Relaxed structures: CsRbLi4As2

In CsRbLi4As2, every Li atom was replaced by Na, Cu or Hg. Each began in the structure of CsRbLi4As2, and the atoms and the lattice relaxed within its symmetry.

CsRbLi4As2 (Pmm2), relaxed in PBEsol (VASP):
{"group": "Pmm2", "cell": {"a": 4.458, "b": 6.917, "c": 6.575}, "sites": [["As", "1b", 0, 0.5, 0.7369], ["As", "1c", 0.5, 0, 0.4603], ["Cs", "1a", 0, 0, 0.0014], ["Li", "2g", 0, 0.1889, 0.5129], ["Li", "2h", 0.5, 0.3118, 0.6808], ["Rb", "1d", 0.5, 0.5, 0.1934]]}

CsRbLi4As2 (Pmm2), relaxed in SG4 (VASP):
{"group": "Pmm2", "cell": {"a": 4.459, "b": 6.923, "c": 6.584}, "sites": [["As", "1b", 0, 0.5, 0.7364], ["As", "1c", 0.5, 0, 0.4606], ["Cs", "1a", 0, 0, 0.0006], ["Li", "2g", 0, 0.189, 0.5125], ["Li", "2h", 0.5, 0.3116, 0.681], ["Rb", "1d", 0.5, 0.5, 0.1947]]}

CsRbLi4As2 (Pmm2), relaxed in WC (SIESTA):
{"group": "Pmm2", "cell": {"a": 4.506, "b": 6.889, "c": 6.583}, "sites": [["As", "1b", 0, 0.5, 0.7464], ["As", "1c", 0.5, 0, 0.4509], ["Cs", "1a", 0, 0, 0.9979], ["Li", "2g", 0, 0.1928, 0.5072], ["Li", "2h", 0.5, 0.308, 0.6865], ["Rb", "1d", 0.5, 0.5, 0.1967]]}

CsRbNa4As2 (Pmm2), relaxed in WC (SIESTA):
{"group": "Pmm2", "cell": {"a": 5.085, "b": 6.862, "c": 7.413}, "sites": [["As", "1b", 0, 0.5, 0.8041], ["As", "1c", 0.5, 0, 0.3938], ["Cs", "1a", 0, 0, 0.0253], ["Na", "2g", 0, 0.2225, 0.4887], ["Na", "2h", 0.5, 0.2787, 0.7067], ["Rb", "1d", 0.5, 0.5, 0.1654]]}

CsRbCu4As2 (Pmm2), relaxed in WC (SIESTA):
{"group": "Pmm2", "cell": {"a": 4.249, "b": 6.648, "c": 6.532}, "sites": [["As", "1b", 0, 0.5, 0.7515], ["As", "1c", 0.5, 0, 0.4463], ["Cs", "1a", 0, 0, 0.0047], ["Cu", "2g", 0, 0.1855, 0.5404], ["Cu", "2h", 0.5, 0.3157, 0.6529], ["Rb", "1d", 0.5, 0.5, 0.1904]]}

CsRbHg4As2 (Pmm2), unstable to distortion according to a learned potential, relaxed in SG4 (VASP):
{"group": "Pmm2", "cell": {"a": 4.393, "b": 7.841, "c": 7.445}, "sites": [["As", "1b", 0, 0.5, 0.8265], ["As", "1c", 0.5, 0, 0.5238], ["Cs", "1a", 0, 0, 0.9685], ["Hg", "2g", 0, 0.2206, 0.4261], ["Hg", "2h", 0.5, 0.3046, 0.7083], ["Rb", "1d", 0.5, 0.5, 0.1917]]}
